Computed properties of Ba8Te3SeH8 (C2/m)

Ba8Te3SeH8 was derived from Sr2TeH2 (I4/mmm) by replacing 25% of the Te by Se in an ordered pattern, then replacing Sr by Ba.

Structure relaxed by PBEsol in the program VASP. Also run on that structure: the hybrid HSE06 (VASP) and r2SCAN (GPAW). Relaxed separately: the machine-learned potential PET-OMat-S.

Computing times, on virtual CPUs of a shared Intel Xeon server
Method | k-points | One run
PBEsol (VASP) | 5×4×4 | not given
r2SCAN (GPAW) | 5×4×4 | 30 min on 8 CPUs
DD-r2SCANH (VASP) | 3×2×2 | not given
HSE06 (VASP) | 3×2×2 | not given
PET-OMat-S | n/a | under 1 s on 1 CPU
One run is the wall time to compute the 20-atom cell from scratch, at fixed geometry with those k-points, plus any analysis of its bands, orbitals and charges, which differs between methods. One run of DD-r2SCANH (VASP) leaves out the run for its permittivity.

Spin-orbit coupling is left out of the properties listed below, though the crystal holds Te.

The crystal is monoclinic, C2/m (No. 12), with a = 12.125 Å, b = 12.128 Å, c = 7.440 Å, β = 113.9°. Its sites are H 4h (0, 0.1232, 1/2), 8j (0.2501, 0.1250, 0.507), 4h (0, 0.3735, 1/2); Ba 8j (0.0699, 0.2462, 0.279), 4i (0.3181, 0, 0.286), 4i (0.1779, 0, 0.729); Se 2a (0, 0, 0); Te 4e (1/4, 1/4, 0), 2b (0, 1/2, 0). Ba has 4 H at 2.60 to 2.64, 1 Se at 3.50 to 3.57 and 3 Te at 3.55 to 3.63 Å.

Band gap (eV): PBEsol gives 1.59, HSE06 gives 2.46, r2SCAN gives 2.00
Formation energy (eV/atom): PBEsol gives −1.071, PET-OMat-S gives −1.034
Volume per atom (Å³): PBEsol gives 25.00, PET-OMat-S gives 26.82
Bulk modulus (GPa): PET-OMat-S gives 30

In PBEsol the gap is nearly direct; the valence edge is mainly Te p; the conduction edge is mainly Ba d.

At 0 K, PET-OMat-S finds no imaginary vibration at the zone centre.